Relaxed structures: GaP

One point defect at a time was put into GaP: Ga vacancy; P vacancy; Ga interstitial. The perfect cell has 32 atoms. Its lattice was held, and the atoms relaxed.

A neutral Ga vacancy in GaP (F-43m), 32-atom cell, spin-polarized, relaxed in PBEsol (VASP):
{"group": "I-43m", "cell": {"a": 10.873}, "sites": [["Ga", "6b", 0, 0, 0.5], ["Ga", "24g", 0.0017, 0.2465, 0.2465], ["P", "8c", 0.117, 0.117, 0.117], ["P", "24g", 0.1256, 0.3742, 0.3742]]}

A neutral P vacancy in GaP (F-43m), 32-atom cell, spin-polarized, relaxed in PBEsol (VASP):
{"group": "I-43m", "cell": {"a": 10.873}, "sites": [["Ga", "8c", 0.1148, 0.1148, 0.8852], ["Ga", "24g", 0.1255, 0.3737, 0.6263], ["P", "6b", 0, 0, 0.5], ["P", "24g", 0, 0.2471, 0.2471]]}

A neutral Ga interstitial in GaP (F-43m), 32-atom cell, spin-polarized, relaxed in PBEsol (VASP):
{"group": "I-43m", "cell": {"a": 10.873}, "sites": [["Ga", "2a", 0, 0, 0], ["Ga", "8c", 0.2445, 0.2445, 0.2445], ["Ga", "12d", 0, 0.25, 0.5], ["Ga", "12e", 0, 0, 0.259], ["P", "8c", 0.13, 0.13, 0.87], ["P", "24g", 0.1227, 0.3744, 0.6256]]}
